Relaxed structures: Sn3Si3N8

A uniaxial stress strained Sn3Si3N8 along [001]. Positive strain is tensile. Indices refer to the conventional cell of the ordered crystal (C2). The atoms and the rest of the lattice relaxed, so that the only stress is the imposed one.

Sn3Si3N8 (C2), +0.5% uniaxial strain along [001], relaxed in HSE06 (VASP):
{"group": "C2", "cell": {"a": 9.701, "b": 7.0, "c": 6.787, "beta": 133.21}, "sites": [["N", "4c", 0.0446, 0.7324, 0.7668], ["N", "4c", 0.0459, 0.2468, 0.8327], ["N", "4c", 0.2095, 0.9606, 0.2184], ["N", "4c", 0.2422, 0.057, 0.7303], ["Si", "2a", 0, 0.1027, 0], ["Si", "4c", 0.2404, 0.7528, 0.1026], ["Sn", "2b", 0, 0.9138, 0.5], ["Sn", "4c", 0.1081, 0.4923, 0.365]]}

Sn3Si3N8 (C2), +0.5% uniaxial strain along [001], relaxed in PBEsol (VASP):
{"group": "C2", "cell": {"a": 9.714, "b": 7.024, "c": 6.787, "beta": 133.01}, "sites": [["N", "4c", 0.0429, 0.7345, 0.7658], ["N", "4c", 0.045, 0.2445, 0.8299], ["N", "4c", 0.21, 0.9615, 0.2172], ["N", "4c", 0.2456, 0.0547, 0.7362], ["Si", "2a", 0, 0.1023, 0], ["Si", "4c", 0.2399, 0.753, 0.1015], ["Sn", "2b", 0, 0.9169, 0.5], ["Sn", "4c", 0.1071, 0.4922, 0.3653]]}

Sn3Si3N8 (C2), +0.5% uniaxial strain along [001], relaxed in r2SCAN (VASP):
{"group": "C2", "cell": {"a": 9.718, "b": 7.026, "c": 6.803, "beta": 133.13}, "sites": [["N", "4c", 0.0449, 0.7327, 0.767], ["N", "4c", 0.0463, 0.246, 0.833], ["N", "4c", 0.2088, 0.9605, 0.2169], ["N", "4c", 0.2432, 0.0572, 0.7319], ["Si", "2a", 0, 0.1029, 0], ["Si", "4c", 0.24, 0.7528, 0.1021], ["Sn", "2b", 0, 0.9147, 0.5], ["Sn", "4c", 0.1079, 0.4921, 0.3655]]}

Sn3Si3N8 (C2), +1% uniaxial strain along [001], relaxed in HSE06 (VASP):
{"group": "C2", "cell": {"a": 9.713, "b": 6.993, "c": 6.821, "beta": 133.44}, "sites": [["N", "4c", 0.0442, 0.7328, 0.7667], ["N", "4c", 0.0457, 0.2466, 0.8329], ["N", "4c", 0.2101, 0.9608, 0.2188], ["N", "4c", 0.2423, 0.0571, 0.7305], ["Si", "2a", 0, 0.1029, 0], ["Si", "4c", 0.2406, 0.7528, 0.1028], ["Sn", "2b", 0, 0.9128, 0.5], ["Sn", "4c", 0.1087, 0.4922, 0.3652]]}

Sn3Si3N8 (C2), +1% uniaxial strain along [001], relaxed in PBEsol (VASP):
{"group": "C2", "cell": {"a": 9.724, "b": 7.019, "c": 6.821, "beta": 133.26}, "sites": [["N", "4c", 0.0425, 0.7349, 0.7658], ["N", "4c", 0.0449, 0.2444, 0.8302], ["N", "4c", 0.2106, 0.9616, 0.2177], ["N", "4c", 0.2456, 0.0549, 0.7362], ["Si", "2a", 0, 0.1025, 0], ["Si", "4c", 0.2401, 0.753, 0.1018], ["Sn", "2b", 0, 0.9157, 0.5], ["Sn", "4c", 0.1076, 0.4922, 0.3655]]}

Sn3Si3N8 (C2), +1% uniaxial strain along [001], relaxed in r2SCAN (VASP):
{"group": "C2", "cell": {"a": 9.729, "b": 7.019, "c": 6.837, "beta": 133.36}, "sites": [["N", "4c", 0.0444, 0.7331, 0.767], ["N", "4c", 0.0461, 0.2457, 0.8332], ["N", "4c", 0.2094, 0.9606, 0.2173], ["N", "4c", 0.2433, 0.0573, 0.7322], ["Si", "2a", 0, 0.1031, 0], ["Si", "4c", 0.2401, 0.7528, 0.1023], ["Sn", "2b", 0, 0.9137, 0.5], ["Sn", "4c", 0.1085, 0.492, 0.3658]]}

Sn3Si3N8 (C2), +1.5% uniaxial strain along [001], relaxed in HSE06 (VASP):
{"group": "C2", "cell": {"a": 9.724, "b": 6.987, "c": 6.855, "beta": 133.67}, "sites": [["N", "4c", 0.0438, 0.7332, 0.7667], ["N", "4c", 0.0456, 0.2463, 0.8331], ["N", "4c", 0.2107, 0.9609, 0.2193], ["N", "4c", 0.2424, 0.0572, 0.7306], ["Si", "2a", 0, 0.1031, 0], ["Si", "4c", 0.2407, 0.7528, 0.1031], ["Sn", "2b", 0, 0.9117, 0.5], ["Sn", "4c", 0.1092, 0.4922, 0.3654]]}

Sn3Si3N8 (C2), +1.5% uniaxial strain along [001], relaxed in PBEsol (VASP):
{"group": "C2", "cell": {"a": 9.734, "b": 7.013, "c": 6.854, "beta": 133.5}, "sites": [["N", "4c", 0.042, 0.7353, 0.7658], ["N", "4c", 0.0447, 0.2442, 0.8305], ["N", "4c", 0.2113, 0.9618, 0.2182], ["N", "4c", 0.2457, 0.055, 0.7364], ["Si", "2a", 0, 0.1027, 0], ["Si", "4c", 0.2403, 0.753, 0.1021], ["Sn", "2b", 0, 0.9145, 0.5], ["Sn", "4c", 0.1082, 0.4921, 0.3657]]}

Sn3Si3N8 (C2), +1.5% uniaxial strain along [001], relaxed in r2SCAN (VASP):
{"group": "C2", "cell": {"a": 9.739, "b": 7.015, "c": 6.871, "beta": 133.61}, "sites": [["N", "4c", 0.044, 0.7335, 0.767], ["N", "4c", 0.0459, 0.2456, 0.8334], ["N", "4c", 0.21, 0.9608, 0.2177], ["N", "4c", 0.2434, 0.0574, 0.7323], ["Si", "2a", 0, 0.1033, 0], ["Si", "4c", 0.2403, 0.7528, 0.1026], ["Sn", "2b", 0, 0.9125, 0.5], ["Sn", "4c", 0.109, 0.492, 0.366]]}

Sn3Si3N8 (C2), +1.5% uniaxial strain along [001], other dimensions held, relaxed in HSE06 (VASP):
{"group": "C2", "cell": {"a": 9.759, "b": 7.004, "c": 6.855, "beta": 133.38}, "sites": [["N", "4c", 0.0456, 0.7314, 0.7678], ["N", "4c", 0.0466, 0.2478, 0.8347], ["N", "4c", 0.209, 0.9604, 0.2186], ["N", "4c", 0.2402, 0.0581, 0.7271], ["Si", "2a", 0, 0.1033, 0], ["Si", "4c", 0.2408, 0.7527, 0.1032], ["Sn", "2b", 0, 0.9114, 0.5], ["Sn", "4c", 0.1096, 0.4923, 0.366]]}

Sn3Si3N8 (C2), +1.5% uniaxial strain along [001], other dimensions held, relaxed in PBEsol (VASP):
{"group": "C2", "cell": {"a": 9.772, "b": 7.029, "c": 6.854, "beta": 133.2}, "sites": [["N", "4c", 0.0442, 0.7331, 0.767], ["N", "4c", 0.0461, 0.246, 0.8328], ["N", "4c", 0.2092, 0.9611, 0.2173], ["N", "4c", 0.2429, 0.0564, 0.7316], ["Si", "2a", 0, 0.1031, 0], ["Si", "4c", 0.2404, 0.753, 0.1023], ["Sn", "2b", 0, 0.9138, 0.5], ["Sn", "4c", 0.1088, 0.4921, 0.3665]]}

Sn3Si3N8 (C2), +1.5% uniaxial strain along [001], other dimensions held, relaxed in r2SCAN (VASP):
{"group": "C2", "cell": {"a": 9.78, "b": 7.027, "c": 6.871, "beta": 133.29}, "sites": [["N", "4c", 0.046, 0.7317, 0.7682], ["N", "4c", 0.0471, 0.247, 0.8351], ["N", "4c", 0.2082, 0.9602, 0.217], ["N", "4c", 0.241, 0.0584, 0.7284], ["Si", "2a", 0, 0.1035, 0], ["Si", "4c", 0.2404, 0.7527, 0.1026], ["Sn", "2b", 0, 0.9122, 0.5], ["Sn", "4c", 0.1095, 0.492, 0.3667]]}
